Trigonal Li2OsFeN6 from first principles

The starting structure is that of LiOsO3 (R-3c), with half of the Os replaced by Fe and O replaced by N in one ordered arrangement.

PBE: plane-wave DFT (Quantum ESPRESSO), gave the structure
MACE-MPA-0: machine-learned potential, relaxed for itself
r2SCAN+rVV10: meta-GGA DFT (VASP), at the PBE geometry

Computing times, on virtual CPUs of a shared server
Method | k-points | One run
PBE (Quantum ESPRESSO) | 7×7×7 | 94 s on 8 CPUs
r2SCAN+rVV10 (VASP) | 7×7×7 | not given
MACE-MPA-0 | n/a | under 1 s on 1 CPU
One run is the wall time to compute the 10-atom cell from scratch, at fixed geometry with those k-points, plus any analysis of its bands, orbitals and charges, which differs between methods.

A machine-learned potential finds that this structure, once disturbed, distorts and gains at least 586 meV per atom. The density of states is a broadened average over interpolated bands, and can be 20% or more from the value at the Fermi level itself. Bulk Li2OsFeN6 was computed with parallel spins. At its relaxed geometry under PBE, one antiparallel start ends about 25 meV per magnetic atom higher, and no other order was tried. The k-mesh alone can make changes of about 3% in the density of states, so its trend here is hardly resolved.

Property | Method and value
Formation energy (eV/atom) | PBE gives 0.710, MACE-MPA-0 gives 0.511
Spin moment per atom (μB) | PBE gives 0.01, r2SCAN+rVV10 gives 0.00
Volume per atom (Å³) | PBE gives 9.63, MACE-MPA-0 gives 9.81
Density of states at E_F (states/eV per atom) | PBE gives 0.55, r2SCAN+rVV10 gives 0.69

It has no band gap in PBE, and the states at the Fermi level are mainly N p.

At 0 K, MACE-MPA-0 finds it unstable, with imaginary vibration at the zone centre (down to 147i cm⁻¹). In PBE it is unstable against its elements.

The crystal is trigonal (R-3). Its primitive cell in extended XYZ format, in Å:
10
Lattice="2.5911 1.496 4.14 -2.5911 1.496 4.14 0 -2.9919 4.14" pbc="T T T"
Li 0 0 9.541
Li 0 0 2.879
N -1.038 1.261 5.164
N -0.573 -1.529 5.164
N 1.611 0.269 5.164
N 0.573 1.529 7.257
N -1.611 -0.269 7.257
N 1.038 -1.261 7.257
Fe 0 0 0
Os 0 0 6.21